Crystal record: PtPdAlZn (Fmmm)

This crystal was derived from PtPdZn2 (Pmmm; itself made from PtZn by substitution) by replacing 50% of the Zn by Al in an ordered pattern.

The geometry is from PBEsol (VASP, 450 eV cutoff) under symmetry constraints.

Computing times, on virtual CPUs of a shared server
Method | k-points | One run
PBEsol (VASP) | 9×9×9 | 4.7 min on 2 CPUs
One run is the wall time to compute the 8-atom cell from scratch, at fixed geometry with those k-points, plus any analysis of its bands, orbitals and charges, which differs between methods.

The density of states is a broadened average over interpolated bands, and can be 20% or more from the value at the Fermi level itself.

{"space_group": "Fmmm (No. 69)", "abc_angstrom": [5.662, 6.977, 11.33], "angles": [90, 90, 90], "sites": [["Al", "8i", 0, 0, 0.3738], ["Zn", "8i", 0, 0, 0.1244], ["Pd", "8f", 0.25, 0.25, 0.25], ["Pt", "8e", 0.25, 0.25, 0]]}

Property | PBEsol
Formation energy (eV/atom) | −0.762
Volume per atom (Å³) | 13.99
Density of states within 0.4 eV of E_F (states/eV per atom) | 0.30

It has no band gap in PBEsol. The machine-learned potential SevenNet-0 has no result, as it relaxes the crystal to another structure.